Mo2S2SeTe (Cm)

The starting structure is that of MoS2 (R3m), with 1/4 of the S replaced by Te and 1/4 of the S replaced by Se in one ordered arrangement.

VASP relaxed the cell in PBE+D3(BJ), with PBE PAW potentials (S, Se, Mo_sv, Te), a 450 eV cutoff, Gaussian smearing of 0.02 eV. That geometry also served for the hybrid HSE06@PBE (GPAW). A copy was also relaxed with the machine-learned potential PET-OMat-S+D3(BJ).

Computing times, on virtual CPUs of a shared server
Method | k-points | One run
PBE+D3(BJ) (VASP) | 8×5×8 | not given
GLLB-SC (GPAW) | 8×5×8 | 2.7 min on 2 CPUs
HSE06@PBE (GPAW) | 4×3×4 | 3.6 min on 2 CPUs
PET-OMat-S+D3(BJ) | n/a | under 1 s on 1 CPU
One run is the wall time to compute the 6-atom cell from scratch, at fixed geometry with those k-points, plus any analysis of its bands, orbitals and charges, which differs between methods.

The HSE06@PBE k-mesh misses a band edge, which was reached by a step of 0.13 eV along the PBE+D3(BJ) bands. Spin-orbit coupling is left out of the properties listed below, though the crystal holds Te. The formation energy's elemental references include the S8 molecule.

Band gap (eV): PBE+D3(BJ) gives 0.52, HSE06@PBE gives 0.94
Formation energy (eV/atom): PBE+D3(BJ) gives −0.718, PET-OMat-S+D3(BJ) gives −0.729
Volume per atom (Å³): PBE+D3(BJ) gives 19.32, PET-OMat-S+D3(BJ) gives 19.43
Bulk modulus (GPa): PET-OMat-S+D3(BJ) gives 61

In PBE+D3(BJ) the gap is indirect; the valence edge is mainly Mo d; the conduction edge is mainly Mo d.

At 0 K, PET-OMat-S+D3(BJ) finds no imaginary vibration in a supercell of 12 atoms.

{"space_group": "Cm (No. 8)", "abc_angstrom": [12.682, 3.27, 5.649], "angles": [90, 98.32, 90], "sites": [["S", "2a", 0.1265, 0, 0.3756], ["S", "2a", 0.63, 0, 0.8746], ["Se", "2a", 0.3731, 0, 0.7928], ["Mo", "2a", 0.0092, 0, 0.9994], ["Mo", "2a", 0.5085, 0, 0.5063], ["Te", "2a", 0.8548, 0, 0.2853]]}